Relaxed structures: ZrTi3Si4

A uniaxial stress strained ZrTi3Si4 along [100]. Positive strain is tensile. Indices refer to the conventional cell of the ordered crystal (Pmmm). The atoms and the rest of the lattice relaxed, so that the only stress is the imposed one.

ZrTi3Si4 (Pmmm), -1% uniaxial strain along [100], relaxed in PBEsol (VASP):
{"group": "Pmmm", "cell": {"a": 3.648, "b": 4.282, "c": 7.661}, "sites": [["Si", "2q", 0, 0, 0.2566], ["Si", "2t", 0.5, 0.5, 0.2605], ["Ti", "1b", 0.5, 0, 0], ["Ti", "1d", 0.5, 0, 0.5], ["Ti", "1g", 0, 0.5, 0.5], ["Zr", "1e", 0, 0.5, 0]]}

ZrTi3Si4 (Pmmm), +1% uniaxial strain along [100], relaxed in PBEsol (VASP):
{"group": "Pmmm", "cell": {"a": 3.721, "b": 4.236, "c": 7.62}, "sites": [["Si", "2q", 0, 0, 0.257], ["Si", "2t", 0.5, 0.5, 0.2601], ["Ti", "1b", 0.5, 0, 0], ["Ti", "1d", 0.5, 0, 0.5], ["Ti", "1g", 0, 0.5, 0.5], ["Zr", "1e", 0, 0.5, 0]]}

ZrTi3Si4 (Pmmm), +2% uniaxial strain along [100], relaxed in PBEsol (VASP):
{"group": "Pmmm", "cell": {"a": 3.758, "b": 4.211, "c": 7.605}, "sites": [["Si", "2q", 0, 0, 0.2572], ["Si", "2t", 0.5, 0.5, 0.26], ["Ti", "1b", 0.5, 0, 0], ["Ti", "1d", 0.5, 0, 0.5], ["Ti", "1g", 0, 0.5, 0.5], ["Zr", "1e", 0, 0.5, 0]]}

ZrTi3Si4 (Pmmm), +2% uniaxial strain along [100], other dimensions held, relaxed in PBEsol (VASP):
{"group": "Pmmm", "cell": {"a": 3.758, "b": 4.259, "c": 7.64}, "sites": [["Si", "2q", 0, 0, 0.257], ["Si", "2t", 0.5, 0.5, 0.2601], ["Ti", "1b", 0.5, 0, 0], ["Ti", "1d", 0.5, 0, 0.5], ["Ti", "1g", 0, 0.5, 0.5], ["Zr", "1e", 0, 0.5, 0]]}
